Crystal record: Hf2NbZr2N5 (C2/m)

This crystal was modelled from Hf3Zr2N5 (C2/m; itself made from HfN by substitution) by replacing 33.3% of the Hf by Nb in an ordered pattern.

How was it computed?
The geometry is from PBE (VASP, 520 eV cutoff) under symmetry constraints. Values from the machine-learned potential SevenNet-0 follow a separate relaxation.

Computing times, on virtual CPUs of a shared server
Method | k-points | One run
PBE (VASP) | 11×11×11 | 3 min on 12 CPUs
SevenNet-0 | n/a | under 1 s on 1 CPU
One run is the wall time to compute the 10-atom cell from scratch, at fixed geometry with those k-points, plus any analysis of its bands, orbitals and charges, which differs between methods.

The density of states is a broadened average over interpolated bands, and can be 20% or more from the value at the Fermi level itself.

Where are the atoms?
Monoclinic, C2/m (No. 12), with a = 10.612 Å, b = 3.209 Å, c = 7.901 Å, β = 119.6°
N 4i (0.2009, 0, 0.310), 2c (0, 0, 1/2), 4i (0.4025, 0, 0.108)
Zr 4i (0.7894, 0, 0.192)
Nb 2a (0, 0, 0)
Hf 4i (0.5958, 0, 0.392)

What does the calculation predict?
Property | PBE | SevenNet-0
Formation energy (eV/atom) | −1.626 | −1.620
Volume per atom (Å³) | 11.70 | 11.84
Bulk modulus (GPa) | n/a | 290
Density of states within 0.4 eV of E_F (states/eV per atom) | 0.32 | n/a

It has no band gap in PBE, and the states at the Fermi level are mainly Nb d, Zr d and Hf d.

What is known of its stability?
At 0 K, SevenNet-0 finds it unstable, with imaginary vibration in a supercell of 80 atoms (down to 64i cm⁻¹).